Trigonal Mg2Zn4S3Te3 from first principles

The starting structure is that of ZnS (P6_3mc), with 1/3 of the Zn replaced by Mg and 1/2 of the S replaced by Te in one ordered arrangement.

We optimised the atoms and lattice with plane-wave PBEsol in VASP, keeping the symmetry. We then ran the hybrid PBE0@PBE (GPAW) and GLLB-SC (GPAW) on the result. For comparison we relaxed it with the machine-learned potential PET-OMat-S.

Computing times, on virtual CPUs of a shared server
Method | k-points | One run
PBEsol (VASP) | 9×9×2 | not given
GLLB-SC (GPAW) | 9×9×2 | 2.3 min on 2 CPUs
PBE0@PBE (GPAW) | 5×5×1 | 3.3 min on 4 CPUs
PET-OMat-S | n/a | under 1 s on 1 CPU
One run is the wall time to compute the 12-atom cell from scratch, at fixed geometry with those k-points, plus any analysis of its bands, orbitals and charges, which differs between methods.

Spin-orbit coupling is left out of the properties listed below, though the crystal holds Te. The formation energy's elemental references include the S8 molecule.

The crystal is trigonal (P3m1). Its primitive cell in extended XYZ format, in Å:
12
Lattice="4.1271 0 0 -2.0636 3.5742 0 0 0 20.1447" pbc="T T T"
Mg 0 2.383 16.532
Mg 0 2.383 3.175
S 2.064 1.191 9.296
S 2.064 1.191 15.858
S 0 0 2.517
Zn 2.064 1.191 6.972
Zn 2.064 1.191 13.533
Zn 0 0 9.897
Zn 0 0 0.199
Te 0 2.383 19.333
Te 0 2.383 5.977
Te 0 0 12.543

Mg has 3 S at 2.47 to 2.48 and 1 Te at 2.80 Å.

Property | Method and value
Band gap (eV) | PBEsol gives 0.63, PBE0@PBE gives 2.23, GLLB-SC gives 1.45
Formation energy (eV/atom) | PBEsol gives −0.747, PET-OMat-S gives −0.787
Volume per atom (Å³) | PBEsol gives 24.76, PET-OMat-S gives 25.88
Bulk modulus (GPa) | PET-OMat-S gives 48

In PBEsol the gap is direct; the valence edge is mainly Te p; the conduction edge is mainly Zn s and S s.

At 0 K, PET-OMat-S finds no imaginary vibration in a supercell of 48 atoms.